Relaxed structures: YScIn2N4

Films of YScIn2N4 with (110) faces were cut to different thicknesses. Each has the bulk's composition, and bare surfaces. The in-plane lattice was held at the bulk's, and all atoms relaxed.

YScIn2N4 (P4mm), relaxed in HSE06:
{"group": "P4mm", "cell": {"a": 3.326, "c": 9.228}, "sites": [["In", "1a", 0, 0, 0.4931], ["In", "1b", 0.5, 0.5, 0.2463], ["N", "1a", 0, 0, 0.2479], ["N", "1a", 0, 0, 0.7606], ["N", "1b", 0.5, 0.5, 0.0036], ["N", "1b", 0.5, 0.5, 0.4912], ["Sc", "1a", 0, 0, 0.007], ["Y", "1b", 0.5, 0.5, 0.7502]]}

The (110) surface of YScIn2N4 (P4mm), 4.7 Å film, relaxed in HSE06:
16
Lattice="9.2336 0 0 0 4.7039 0 0 0 15.3467" pbc="T T F"
Y 2.325 0 6.456
N 4.714 0 6.484
In 6.944 0 6.547
N 6.929 2.352 6.473
N 9.198 0 6.628
N 2.229 2.352 6.582
In 4.669 2.352 6.563
Sc 9.16 2.352 6.635
Sc 9.16 0 8.712
N 9.198 2.352 8.719
N 2.229 0 8.765
In 4.669 0 8.784
In 6.944 2.352 8.8
N 6.929 0 8.874
Y 2.325 2.352 8.891
N 4.714 2.352 8.863

The (110) surface of YScIn2N4 (P4mm), 4.7 Å film, relaxed in PBEsol:
16
Lattice="9.2288 0 0 0 4.6934 0 0 0 15.3467" pbc="T T F"
Y 2.32 0 6.461
N 4.706 0 6.482
In 6.951 0 6.545
N 6.928 2.347 6.469
N 9.21 0 6.633
N 2.196 2.347 6.596
In 4.664 2.347 6.556
Sc 9.17 2.347 6.636
Sc 9.17 0 8.711
N 9.21 2.347 8.713
N 2.196 0 8.751
In 4.664 0 8.791
In 6.951 2.347 8.802
N 6.928 0 8.877
Y 2.32 2.347 8.885
N 4.706 2.347 8.864

The (110) surface of YScIn2N4 (P4mm), 4.7 Å film, relaxed in r2SCAN:
16
Lattice="9.2699 0 0 0 4.7161 0 0 0 15.3467" pbc="T T F"
Y 2.333 0 6.45
N 4.731 0 6.486
In 6.974 0 6.537
N 6.957 2.358 6.473
N 9.237 0 6.629
N 2.225 2.358 6.584
In 4.691 2.358 6.55
Sc 9.202 2.358 6.631
Sc 9.202 0 8.716
N 9.237 2.358 8.717
N 2.225 0 8.762
In 4.691 0 8.797
In 6.974 2.358 8.81
N 6.957 0 8.874
Y 2.333 2.358 8.897
N 4.731 2.358 8.86

The (110) surface of YScIn2N4 (P4mm), 7.0 Å film, relaxed in HSE06:
24
Lattice="9.2336 0 0 0 4.7039 0 0 0 17.6934" pbc="T T F"
Y 2.287 0 6.439
N 4.714 0 6.512
N 2.176 2.352 6.498
In 4.686 2.352 6.537
N 6.937 2.352 6.516
In 6.965 0 6.565
N 9.203 0 6.636
Sc 9.169 2.352 6.673
N 2.253 0 8.847
In 4.658 0 8.847
N 6.946 0 8.847
Sc 9.186 0 8.847
Y 2.362 2.352 8.847
N 4.682 2.352 8.847
In 6.928 2.352 8.847
N 9.215 2.352 8.847
Sc 9.169 2.352 11.02
In 6.965 0 11.129
N 9.203 0 11.057
N 4.714 0 11.181
N 2.176 2.352 11.195
In 4.686 2.352 11.156
N 6.937 2.352 11.177
Y 2.287 0 11.255

The (110) surface of YScIn2N4 (P4mm), 7.0 Å film, relaxed in PBEsol:
24
Lattice="9.2288 0 0 0 4.6934 0 0 0 17.6934" pbc="T T F"
Y 2.281 0 6.457
N 4.706 0 6.508
N 2.14 2.347 6.518
In 4.681 2.347 6.525
N 6.932 2.347 6.507
In 6.971 0 6.556
N 9.214 0 6.65
Sc 9.178 2.347 6.685
N 2.237 0 8.847
In 4.659 0 8.847
N 6.945 0 8.847
Sc 9.185 0 8.847
Y 2.367 2.347 8.847
N 4.68 2.347 8.847
In 6.931 2.347 8.847
N 9.223 2.347 8.847
N 9.214 0 11.043
Sc 9.178 2.347 11.008
In 6.971 0 11.137
Y 2.281 0 11.236
N 4.706 0 11.186
N 2.14 2.347 11.176
In 4.681 2.347 11.168
N 6.932 2.347 11.186

The (110) surface of YScIn2N4 (P4mm), 7.0 Å film, relaxed in r2SCAN:
24
Lattice="9.2699 0 0 0 4.7161 0 0 0 17.6934" pbc="T T F"
Y 2.294 0 6.43
N 4.731 0 6.508
N 2.168 2.358 6.497
In 4.708 2.358 6.522
N 6.964 2.358 6.511
In 6.996 0 6.552
N 9.243 0 6.636
Sc 9.211 2.358 6.668
N 2.258 0 8.847
In 4.68 0 8.847
N 6.974 0 8.847
Sc 9.224 0 8.847
Y 2.373 2.358 8.847
N 4.702 2.358 8.847
In 6.957 2.358 8.847
N 9.254 2.358 8.847
Sc 9.211 2.358 11.025
In 6.996 0 11.141
N 9.243 0 11.057
N 4.731 0 11.186
N 2.168 2.358 11.197
In 4.708 2.358 11.171
N 6.964 2.358 11.183
Y 2.294 0 11.264

The (110) surface of YScIn2N4 (P4mm), 9.4 Å film, relaxed in HSE06:
32
Lattice="9.2336 0 0 0 4.7039 0 0 0 20.0401" pbc="T T F"
Y 2.28 0 6.422
N 4.722 0 6.513
N 2.185 2.352 6.493
In 4.684 2.352 6.547
N 6.933 2.352 6.528
In 6.965 0 6.574
N 9.191 0 6.661
Sc 9.158 2.352 6.69
N 2.238 0 8.783
In 4.664 0 8.825
Y 2.343 2.352 8.834
N 9.22 2.352 8.841
N 6.948 0 8.886
Sc 9.185 0 8.854
N 4.682 2.352 8.863
In 6.938 2.352 8.864
Y 2.343 0 11.206
N 4.682 0 11.177
In 6.938 0 11.176
N 9.22 0 11.2
In 4.664 2.352 11.215
N 6.948 2.352 11.154
Sc 9.185 2.352 11.186
N 2.238 2.352 11.258
Sc 9.158 0 13.35
N 9.191 2.352 13.379
N 2.185 0 13.547
In 4.684 0 13.493
N 6.933 0 13.513
N 4.722 2.352 13.527
In 6.965 2.352 13.466
Y 2.28 2.352 13.619

The (110) surface of YScIn2N4 (P4mm), 9.4 Å film, relaxed in PBEsol:
32
Lattice="9.2288 0 0 0 4.6934 0 0 0 20.0401" pbc="T T F"
Y 2.27 0 6.439
N 4.712 0 6.506
N 2.145 2.347 6.517
In 4.678 2.347 6.536
N 6.93 2.347 6.519
In 6.972 0 6.567
N 9.201 0 6.681
Sc 9.169 2.347 6.705
N 2.22 0 8.786
In 4.663 0 8.823
N 0 2.347 8.85
Y 2.346 2.347 8.842
N 6.945 0 8.886
Sc 9.187 0 8.865
N 4.679 2.347 8.859
In 6.942 2.347 8.86
N 0 0 11.19
Y 2.346 0 11.199
N 4.679 0 11.181
In 6.942 0 11.181
In 4.663 2.347 11.217
N 6.945 2.347 11.155
Sc 9.187 2.347 11.175
N 2.22 2.347 11.255
Sc 9.169 0 13.335
N 9.201 2.347 13.36
N 2.145 0 13.523
In 4.678 0 13.504
N 6.93 0 13.521
N 4.712 2.347 13.534
In 6.972 2.347 13.473
Y 2.27 2.347 13.601

The (110) surface of YScIn2N4 (P4mm), 9.4 Å film, relaxed in r2SCAN:
32
Lattice="9.2699 0 0 0 4.7161 0 0 0 20.0401" pbc="T T F"
Y 2.285 0 6.407
N 4.739 0 6.506
N 2.175 2.358 6.488
In 4.706 2.358 6.53
N 6.961 2.358 6.519
In 6.995 0 6.558
N 9.23 0 6.659
Sc 9.2 2.358 6.681
N 2.242 0 8.779
In 4.686 0 8.823
Y 2.352 2.358 8.831
N 9.259 2.358 8.837
N 6.975 0 8.883
Sc 9.224 0 8.851
N 4.701 2.358 8.854
In 6.969 2.358 8.862
Y 2.352 0 11.209
N 4.701 0 11.186
In 6.969 0 11.178
N 9.259 0 11.203
In 4.686 2.358 11.217
N 6.975 2.358 11.157
Sc 9.224 2.358 11.19
N 2.242 2.358 11.262
Sc 9.2 0 13.359
N 9.23 2.358 13.381
In 4.706 0 13.511
N 6.961 0 13.521
N 4.739 2.358 13.534
In 6.995 2.358 13.483
N 2.175 0 13.553
Y 2.285 2.358 13.633

The (110) surface of YScIn2N4 (P4mm), 11.7 Å film, relaxed in HSE06:
40
Lattice="9.2336 0 0 0 4.7039 0 0 0 22.3869" pbc="T T F"
Y 2.274 0 6.418
N 4.723 0 6.516
N 2.176 2.352 6.483
In 4.688 2.352 6.546
N 6.933 2.352 6.533
In 6.965 0 6.581
N 9.189 0 6.668
Sc 9.152 2.352 6.695
N 2.246 0 8.78
In 4.664 0 8.832
Y 2.341 2.352 8.821
N 6.944 0 8.895
Sc 9.179 0 8.87
N 4.688 2.352 8.866
In 6.942 2.352 8.872
N 9.211 2.352 8.856
Y 2.32 0 11.193
N 4.683 0 11.193
In 6.954 0 11.193
N 9.226 0 11.193
N 2.202 2.352 11.193
In 4.678 2.352 11.193
N 6.951 2.352 11.193
Sc 9.193 2.352 11.193
N 6.944 0 13.492
Sc 9.179 0 13.517
N 4.688 2.352 13.521
In 6.942 2.352 13.514
N 9.211 2.352 13.531
N 2.246 0 13.607
In 4.664 0 13.555
Y 2.341 2.352 13.566
N 9.189 0 15.719
Sc 9.152 2.352 15.692
In 6.965 0 15.805
In 4.688 2.352 15.841
N 4.723 0 15.87
N 2.176 2.352 15.903
N 6.933 2.352 15.854
Y 2.274 0 15.969

The (110) surface of YScIn2N4 (P4mm), 11.7 Å film, relaxed in PBEsol:
40
Lattice="9.2288 0 0 0 4.6934 0 0 0 22.3869" pbc="T T F"
Y 2.264 0 6.438
N 4.712 0 6.511
N 2.135 2.347 6.511
In 4.682 2.347 6.536
N 6.93 2.347 6.525
In 6.972 0 6.576
N 9.199 0 6.69
Sc 9.163 2.347 6.713
N 2.228 0 8.787
In 4.661 0 8.831
Y 2.344 2.347 8.83
N 6.942 0 8.894
Sc 9.183 0 8.882
N 4.684 2.347 8.862
In 6.947 2.347 8.869
N 9.219 2.347 8.867
N 0.006 0 11.193
Y 2.32 0 11.193
N 4.679 0 11.193
In 6.958 0 11.193
N 2.18 2.347 11.193
In 4.676 2.347 11.193
N 6.947 2.347 11.193
Sc 9.199 2.347 11.193
N 6.942 0 13.493
Sc 9.183 0 13.505
N 4.684 2.347 13.525
In 6.947 2.347 13.518
N 9.219 2.347 13.52
N 2.228 0 13.6
In 4.661 0 13.556
Y 2.344 2.347 13.557
N 9.199 0 15.697
Sc 9.163 2.347 15.674
In 6.972 0 15.811
Y 2.264 0 15.949
N 4.712 0 15.876
N 2.135 2.347 15.876
In 4.682 2.347 15.851
N 6.93 2.347 15.862

The (110) surface of YScIn2N4 (P4mm), 11.7 Å film, relaxed in r2SCAN:
40
Lattice="9.2699 0 0 0 4.7161 0 0 0 22.3869" pbc="T T F"
Y 2.28 0 6.401
N 4.739 0 6.505
N 2.165 2.358 6.475
In 4.711 2.358 6.525
N 6.96 2.358 6.521
In 6.996 0 6.561
N 9.227 0 6.662
Sc 9.194 2.358 6.683
N 2.25 0 8.772
In 4.685 0 8.827
Y 2.351 2.358 8.814
N 6.972 0 8.888
Sc 9.218 0 8.864
N 4.708 2.358 8.857
In 6.973 2.358 8.867
N 9.249 2.358 8.85
Y 2.327 0 11.193
N 4.702 0 11.193
In 6.985 0 11.193
N 9.265 0 11.193
N 2.203 2.358 11.193
In 4.699 2.358 11.193
N 6.978 2.358 11.193
Sc 9.235 2.358 11.193
N 6.972 0 13.499
Sc 9.218 0 13.523
N 4.708 2.358 13.53
In 6.973 2.358 13.52
N 9.249 2.358 13.537
N 2.25 0 13.614
In 4.685 0 13.559
Y 2.351 2.358 13.573
N 9.227 0 15.725
Sc 9.194 2.358 15.704
In 6.996 0 15.826
N 4.739 0 15.881
N 2.165 2.358 15.912
In 4.711 2.358 15.862
N 6.96 2.358 15.866
Y 2.28 0 15.986
